Relaxed structures: NiSi2

Biaxial strain was applied to NiSi2 in the (001) plane. Positive strain is tensile. The atoms and the rest of the lattice relaxed, so that the only stress is the imposed one.

NiSi2 (I4/mcm), +0.8% biaxial strain in the (001) plane, relaxed in PBEsol (GPAW):
{"group": "I4/mcm", "cell": {"a": 5.552, "c": 4.822}, "sites": [["Ni", "4a", 0, 0, 0.25], ["Si", "8h", 0.1551, 0.3449, 0.5]]}

NiSi2 (I4/mcm), +1.6% biaxial strain in the (001) plane, relaxed in PBEsol (GPAW):
{"group": "I4/mcm", "cell": {"a": 5.596, "c": 4.802}, "sites": [["Ni", "4a", 0, 0, 0.25], ["Si", "8h", 0.1549, 0.3451, 0.5]]}

NiSi2 (I4/mcm), +2.4% biaxial strain in the (001) plane, relaxed in PBEsol (GPAW):
{"group": "I4/mcm", "cell": {"a": 5.64, "c": 4.782}, "sites": [["Ni", "4a", 0, 0, 0.25], ["Si", "8h", 0.1547, 0.3453, 0.5]]}

NiSi2 (I4/mcm), +2.4% biaxial strain in the (001) plane, other dimensions held, relaxed in PBEsol (GPAW):
{"group": "I4/mcm", "cell": {"a": 5.64, "c": 4.844}, "sites": [["Ni", "4a", 0, 0, 0.25], ["Si", "8h", 0.155, 0.345, 0.5]]}
